Computed properties of Ag2AlF5 (I4mm)

Ag2AlF5 was modelled from In2AlF5 (I4mm) by replacing In by Ag.

We optimised the atoms and lattice with plane-wave rev-vdW-DF2 in VASP, keeping the symmetry. We then ran the hybrid HSE06 (VASP) and mTASK (VASP) on the result. For comparison we relaxed it with r2SCAN+rVV10 (VASP).

Computing times, on virtual CPUs of a shared AMD EPYC server
Method | k-points | One run
rev-vdW-DF2 (VASP) | 9×9×9 | 2.1 min on 8 CPUs
r2SCAN+rVV10 (VASP) | 9×9×9 | 2.5 min on 8 CPUs
mTASK (VASP) | 9×9×9 | 27 min on 2 CPUs
HSE06 (VASP) | 5×5×5 | 23 min on 16 CPUs
HSE06+BSE (VASP) | 6×6×6 | 18 min on 16 CPUs
One run is the wall time to compute the 8-atom cell from scratch, at fixed geometry with those k-points, plus any analysis of its bands, orbitals and charges, which differs between methods. The time of a method with +BSE in its name includes its semilocal bands and screening, but not the run whose gap it borrows.

The cell's proportions changed by 58% as it relaxed. A machine-learned potential finds that this structure, once disturbed, distorts and gains at least 46 meV per atom. mTASK is a more strongly nonlocal form of the meta-GGA TASK, made for the gaps of low-dimensional materials.

data_Ag2AlF5
_symmetry_space_group_name_H-M 'I4mm'
_symmetry_Int_Tables_number 107
_cell_length_a 6.363
_cell_length_b 6.363
_cell_length_c 5.738
_cell_angle_alpha 90
_cell_angle_beta 90
_cell_angle_gamma 90
loop_
_atom_site_label
_atom_site_fract_x
_atom_site_fract_y
_atom_site_fract_z
F1 0 0 0.501
F2 0.1932 0.1932 0.1266
Al1 0 0 0.2045
Ag1 0 0.5 0.0116

Al has 5 F at 1.70 to 1.79 Å; Ag has 4 F at 2.40 Å.

Property | rev-vdW-DF2 | HSE06 | r2SCAN+rVV10 | mTASK
Band gap (eV) | 1.28 | 3.31 | 2.02 | 3.21
Formation energy (eV/atom) | −2.228 | n/a | −2.423 | n/a
Volume per atom (Å³) | 14.52 | n/a | 13.16 | n/a
Harmonic-mean electron mass (m_e) | 0.529 | n/a | 0.503 | n/a

In rev-vdW-DF2 the gap is indirect; the valence edge is mainly Ag d and F p; the conduction edge is mainly Ag s. Excitons were added by the Bethe-Salpeter equation (HSE06+BSE, in VASP), on r2SCAN bands moved rigidly to the gap of HSE06. In tests, such excitons' binding energies lay 10 to 90% above those of published calculations. The ions are held still. In a polar crystal their screening weakens the real binding, at times severalfold if it is well under 1 eV. In HSE06+BSE, the lowest direct exciton's binding energy is 1.37 eV. The binding energy counts from the smallest direct gap, and that exciton is dark or weak.

At 0 K, local-orbital optB88-vdW in the program SIESTA finds it unstable, with imaginary vibration at the zone centre (down to 55i cm⁻¹).